Monoclinic MoReP2Cl2 from first principles

The starting structure is that of MoS2 (R3m), with half of the Mo replaced by Re and S replaced by equal parts of P and Cl in one ordered arrangement.

How was it computed?
We optimised the atoms and lattice with plane-wave PBE+D3(BJ) in VASP, keeping the symmetry.

Computing times, on virtual CPUs of a shared server
Method | k-points | One run
PBE+D3(BJ) (VASP) | 11×7×11 | 3.6 min on 1 CPU
r2SCAN+rVV10 (VASP) | 11×7×11 | 4.2 min on 8 CPUs
One run is the wall time to compute the 6-atom cell from scratch, at fixed geometry with those k-points, plus any analysis of its bands, orbitals and charges, which differs between methods.

A machine-learned potential finds that this structure, once disturbed, distorts and gains at least 15 meV per atom. The density of states is a broadened average over interpolated bands, and can be 20% or more from the value at the Fermi level itself. The formation energy's elemental references include orthorhombic P. The k-mesh alone can make changes of about 3% in the density of states, so its trend here is hardly resolved.

What does the calculation predict?
Method | Formation energy (eV/atom) | Volume per atom (Å³) | Density of states at E_F (states/eV per atom)
PBE+D3(BJ) | −0.135 | 17.48 | 0.47

It has no band gap in PBE+D3(BJ), and the states at the Fermi level are mainly Re d and Mo d.

Where are the atoms?
The crystal is monoclinic (Cm). Its primitive cell in fractional coordinates:
a, b, c = 3.151, 5.402, 6.446 Å; α, β, γ = 99.36°, 104.15°, 90°
P 0.1262 0.382 0.2523
P 0.3697 0.7937 0.7393
Cl 0.8646 0.277 0.7293
Cl 0.6446 0.8781 0.2891
Mo 0.5005 0.5095 0.0011
Re 0.9964 0.9938 0.9928